Relaxed structures: CaSn2

In CaSn2, a fraction x of the Sn atoms was replaced by As. Every composition used one cell of 12 atoms with 8 of these sites, and the atoms and the lattice relaxed.

CaSn2 (P21/m), relaxed in r2SCAN (our DFT code):
{"group": "P2_1/m", "cell": {"a": 4.667, "b": 4.394, "c": 8.44, "beta": 105.85}, "sites": [["Ca", "2e", 0.0933, 0.75, 0.1886], ["Sn", "2e", 0.2612, 0.25, 0.5197], ["Sn", "2e", 0.4376, 0.75, 0.8728]]}

CaSn2 (P21/m), relaxed in PBEsol (our DFT code):
{"group": "P2_1/m", "cell": {"a": 4.667, "b": 4.342, "c": 8.2, "beta": 106.38}, "sites": [["Ca", "2e", 0.092, 0.75, 0.1858], ["Sn", "2e", 0.2594, 0.25, 0.5168], ["Sn", "2e", 0.4336, 0.75, 0.8653]]}

CaSn2 (P21/m), relaxed in BEEF-vdW (VASP):
{"group": "P2_1/m", "cell": {"a": 4.734, "b": 4.485, "c": 8.524, "beta": 106.06}, "sites": [["Ca", "2e", 0.0927, 0.75, 0.1856], ["Sn", "2e", 0.2584, 0.25, 0.5165], ["Sn", "2e", 0.4348, 0.75, 0.869]]}

CaSn2 (P21/m), relaxed in r2SCAN+SOC (our DFT code):
{"group": "P2_1/m", "cell": {"a": 4.661, "b": 4.394, "c": 8.448, "beta": 105.71}, "sites": [["Ca", "2e", 0.0932, 0.75, 0.1891], ["Sn", "2e", 0.2617, 0.25, 0.5199], ["Sn", "2e", 0.4379, 0.75, 0.8731]]}

CaSn2 (P21/m), relaxed in HISS (our DFT code):
{"group": "P2_1/m", "cell": {"a": 4.688, "b": 4.376, "c": 8.421, "beta": 105.96}, "sites": [["Ca", "2e", 0.092, 0.75, 0.1863], ["Sn", "2e", 0.262, 0.25, 0.5211], ["Sn", "2e", 0.4372, 0.75, 0.8718]]}

CaSn2 (P21/m), relaxed in HSE06 (our DFT code):
{"group": "P2_1/m", "cell": {"a": 4.699, "b": 4.385, "c": 8.396, "beta": 106.09}, "sites": [["Ca", "2e", 0.0919, 0.75, 0.1858], ["Sn", "2e", 0.2616, 0.25, 0.5211], ["Sn", "2e", 0.4359, 0.75, 0.8696]]}

Ca2Sn3As (Cm), relaxed in PBEsol (our DFT code):
{"group": "Cm", "cell": {"a": 9.325, "b": 8.431, "c": 8.096, "beta": 103.75}, "sites": [["As", "2a", 0.1048, 0, 0.8933], ["As", "2a", 0.2244, 0.5, 0.4749], ["Ca", "2a", 0.3988, 0.5, 0.2079], ["Ca", "2a", 0.4178, 0, 0.1783], ["Ca", "4b", 0.3379, 0.2676, 0.8024], ["Sn", "2a", 0.0888, 0.5, 0.8639], ["Sn", "2a", 0.2379, 0, 0.4739], ["Sn", "4b", 0.0291, 0.2741, 0.5169], ["Sn", "4b", 0.1467, 0.235, 0.1346]]}

Ca2Sn3As (Cm), relaxed in HISS (our DFT code):
{"group": "Cm", "cell": {"a": 9.515, "b": 8.473, "c": 8.262, "beta": 103.02}, "sites": [["As", "2a", 0.105, 0, 0.9015], ["As", "2a", 0.2207, 0.5, 0.4732], ["Ca", "2a", 0.3898, 0.5, 0.2109], ["Ca", "2a", 0.4186, 0, 0.1791], ["Ca", "4b", 0.3416, 0.2689, 0.7994], ["Sn", "2a", 0.0914, 0.5, 0.865], ["Sn", "2a", 0.2327, 0, 0.4666], ["Sn", "4b", 0.0373, 0.2796, 0.5207], ["Sn", "4b", 0.142, 0.2296, 0.1318]]}

Ca2Sn3As (Cm), relaxed in HSE06 (our DFT code):
{"group": "Cm", "cell": {"a": 9.495, "b": 8.495, "c": 8.253, "beta": 103.26}, "sites": [["As", "2a", 0.1051, 0, 0.8991], ["As", "2a", 0.2223, 0.5, 0.4732], ["Ca", "2a", 0.3923, 0.5, 0.2096], ["Ca", "2a", 0.4184, 0, 0.1785], ["Ca", "4b", 0.3404, 0.2686, 0.8007], ["Sn", "2a", 0.0904, 0.5, 0.8642], ["Sn", "2a", 0.2344, 0, 0.4683], ["Sn", "4b", 0.0348, 0.2788, 0.52], ["Sn", "4b", 0.1433, 0.231, 0.1329]]}

Ca4Sn3As5 (Cm), relaxed in PBEsol (our DFT code):
{"group": "Cm", "cell": {"a": 8.86, "b": 8.102, "c": 8.313, "beta": 107.97}, "sites": [["As", "2a", 0.4076, 0.5, 0.0987], ["As", "4b", 0.009, 0.2466, 0.4739], ["As", "4b", 0.3455, 0.2491, 0.8954], ["Ca", "2a", 0.0611, 0, 0.7985], ["Ca", "2a", 0.0705, 0.5, 0.7953], ["Ca", "4b", 0.1834, 0.2491, 0.1926], ["Sn", "2a", 0.2284, 0.5, 0.5062], ["Sn", "2a", 0.2327, 0, 0.5161], ["Sn", "2a", 0.4238, 0, 0.1615]]}

Ca4Sn3As5 (Cm), relaxed in BEEF-vdW (VASP):
{"group": "Cm", "cell": {"a": 9.117, "b": 8.318, "c": 8.649, "beta": 108.35}, "sites": [["As", "2a", 0.4098, 0.5, 0.0957], ["As", "4b", 0.0121, 0.2469, 0.4707], ["As", "4b", 0.3458, 0.2511, 0.8996], ["Ca", "2a", 0.0558, 0, 0.7965], ["Ca", "2a", 0.068, 0.5, 0.7941], ["Ca", "4b", 0.1883, 0.2493, 0.1963], ["Sn", "2a", 0.2208, 0.5, 0.5044], ["Sn", "2a", 0.2269, 0, 0.5178], ["Sn", "2a", 0.4263, 0, 0.1583]]}

Ca4Sn3As5 (Cm), relaxed in r2SCAN+SOC (our DFT code):
{"group": "Cm", "cell": {"a": 9.017, "b": 8.102, "c": 8.697, "beta": 108.63}, "sites": [["As", "2a", 0.4092, 0.5, 0.0926], ["As", "4b", 0.0136, 0.2456, 0.4735], ["As", "4b", 0.3456, 0.2531, 0.8974], ["Ca", "2a", 0.0548, 0, 0.7933], ["Ca", "2a", 0.0671, 0.5, 0.7939], ["Ca", "4b", 0.1925, 0.2471, 0.2049], ["Sn", "2a", 0.2159, 0.5, 0.5061], ["Sn", "2a", 0.2268, 0, 0.5257], ["Sn", "2a", 0.423, 0, 0.1368]]}

Ca4Sn3As5 (Cm), relaxed in HSE06 (our DFT code):
{"group": "Cm", "cell": {"a": 9.099, "b": 8.124, "c": 8.592, "beta": 109.23}, "sites": [["As", "2a", 0.4112, 0.5, 0.0953], ["As", "4b", 0.0137, 0.246, 0.4702], ["As", "4b", 0.3452, 0.2526, 0.8995], ["Ca", "2a", 0.0538, 0, 0.7933], ["Ca", "2a", 0.0648, 0.5, 0.7929], ["Ca", "4b", 0.1918, 0.2478, 0.199], ["Sn", "2a", 0.2162, 0.5, 0.5057], ["Sn", "2a", 0.2249, 0, 0.522], ["Sn", "2a", 0.4277, 0, 0.1533]]}

Ca4SnAs7 (Cm), relaxed in PBEsol (our DFT code):
{"group": "Cm", "cell": {"a": 8.725, "b": 7.683, "c": 8.4, "beta": 107.04}, "sites": [["As", "2a", 0.087, 0.5, 0.8976], ["As", "2a", 0.0884, 0, 0.8913], ["As", "2a", 0.2883, 0.5, 0.4831], ["As", "4b", 0.1622, 0.2349, 0.1134], ["As", "4b", 0.482, 0.2537, 0.5224], ["Ca", "2a", 0.4199, 0.5, 0.1969], ["Ca", "2a", 0.4585, 0, 0.2126], ["Ca", "4b", 0.3084, 0.2555, 0.7908], ["Sn", "2a", 0.2524, 0, 0.4653]]}

Ca4SnAs7 (Cm), relaxed in HSE06 (our DFT code):
{"group": "Cm", "cell": {"a": 8.943, "b": 7.645, "c": 8.613, "beta": 105.66}, "sites": [["As", "2a", 0.0791, 0, 0.899], ["As", "2a", 0.0816, 0.5, 0.9048], ["As", "2a", 0.2933, 0.5, 0.4823], ["As", "4b", 0.1708, 0.2347, 0.1076], ["As", "4b", 0.4765, 0.2523, 0.5255], ["Ca", "2a", 0.4305, 0.5, 0.2024], ["Ca", "2a", 0.4762, 0, 0.2222], ["Ca", "4b", 0.2943, 0.2551, 0.783], ["Sn", "2a", 0.2561, 0, 0.4571]]}

CaAs2 (P21/m), relaxed in HSE06 (our DFT code):
{"group": "P2_1/m", "cell": {"a": 4.447, "b": 3.729, "c": 8.436, "beta": 98.49}, "sites": [["As", "2e", 0.3232, 0.75, 0.5194], ["As", "2e", 0.4293, 0.25, 0.9007], ["Ca", "2e", 0.1169, 0.25, 0.2242]]}
